Ta4Cu (I4/m)

Ta4Cu was modelled from Ta4Ru (I4/m) by replacing Ru by Cu.

How was it computed?
Structure relaxed by r2SCAN in a DFT program. Relaxed separately: the hybrid HISS+SOC, PBEsol and the machine-learned potential PET-OMat-S.

Computing times, on virtual CPUs of a shared AMD EPYC server
Method | k-points | One run
r2SCAN | 12×12×12 | 86 s on 1 CPU
PBEsol | 12×12×12 | 65 s on 1 CPU
r2SCAN+rVV10 | 12×12×12 | 51 s on 1 CPU
HISS+SOC | 10×10×10 | 2.9 min on 16 CPUs
PET-OMat-S | n/a | under 1 s on 1 CPU
One run is the wall time to compute the 5-atom cell from scratch, at fixed geometry with those k-points, plus any analysis of its bands, orbitals and charges, which differs between methods.

HISS+SOC tends to make a metal's bands too wide and its moments too large, so a GGA is often nearer to measurement. HISS is a doubly range-separated hybrid on PBE, with exact exchange only at middle range. The density of states is a broadened average over interpolated bands, and can be 20% or more from the value at the Fermi level itself.

Where are the atoms?
The crystal is tetragonal (I4/m). Its primitive cell in fractional coordinates:
a, b, c = 5.279, 5.279, 5.279 Å; α, β, γ = 95.96°, 95.96°, 142.39°
Cu 0 0 0
Ta 0.2045 0.4085 0.613
Ta 0.7955 0.5915 0.387
Ta 0.5915 0.2045 0.796
Ta 0.4085 0.7955 0.204

What is known of its stability?
At 0 K, PBEsol finds no imaginary vibration at the zone centre. In r2SCAN it is unstable against its elements.

What does the calculation predict?
Formation energy (eV/atom): r2SCAN gives 0.125, PBEsol gives 0.123, PET-OMat-S gives 0.115
Volume per atom (Å³): r2SCAN gives 16.99, HISS+SOC gives 17.10, PBEsol gives 16.67, PET-OMat-S gives 17.25
Bulk modulus (GPa): r2SCAN gives 193, PBEsol gives 197, PET-OMat-S gives 178
Density of states at E_F (states/eV per atom): r2SCAN gives 1.03, HISS+SOC gives 0.70, PBEsol gives 1.01
Shear modulus (GPa): r2SCAN gives 30, PBEsol gives 46, PET-OMat-S gives 44
Debye temperature from elasticity (K): r2SCAN gives 185, PBEsol gives 226, PET-OMat-S gives 222

It has no band gap in r2SCAN, and the states at the Fermi level are mainly Ta d. It has none in HISS+SOC either.